Ca3Ag3As2P (P-62m)

This crystal was modelled from CaAgAs (P-62m) by replacing 33.3% of the As by P in an ordered pattern.

VASP relaxed the cell in PBEsol, with PBE PAW potentials (P, Ca_sv, As, Ag), a 450 eV cutoff, Gaussian smearing of 0.02 eV. A copy was also relaxed with the machine-learned potential PET-MAD-S 1.6 and PBE (GPAW).

Computing times, on virtual CPUs of a shared server
Method | k-points | One run
PBEsol (VASP) | 4×4×6 | not given
PBE (GPAW) | 4×4×6 | 1.7 min on 2 CPUs
r2SCAN (GPAW) | 4×4×6 | 3.7 min on 2 CPUs
HSE06 (VASP) | 2×2×3 | not given
PET-MAD-S 1.6 | n/a | under 1 s on 1 CPU
One run is the wall time to compute the 9-atom cell from scratch, at fixed geometry with those k-points, plus any analysis of its bands, orbitals and charges, which differs between methods.

The formation energy's elemental references include orthorhombic P.

Method | Formation energy (eV/atom) | Volume per atom (Å³) | Bulk modulus (GPa)
PBEsol | −0.805 | 20.14 | 72
PET-MAD-S 1.6 | −0.889 | 20.88 | 64
PBE | −0.777 | 21.27 | n/a

It has no band gap in PBEsol.

At 0 K, PBEsol finds no imaginary vibration at the zone centre. Its PBEsol energy of mixing from CaAgAs and CaAgP in the P-62m structure is +5 meV/atom.

The crystal is hexagonal (P-62m). Its primitive cell in extended XYZ format, in Å:
9
Lattice="7.0541 0 0 -3.527 6.109 0 0 0 4.2061" pbc="T T T"
Ca -2.085 3.611 2.103
Ca 1.442 2.498 2.103
Ca 4.17 0 2.103
P 0 0 2.103
As 0 4.073 0
As 3.527 2.036 0
Ag -0.86 1.489 0
Ag 2.667 4.62 0
Ag 1.719 0 0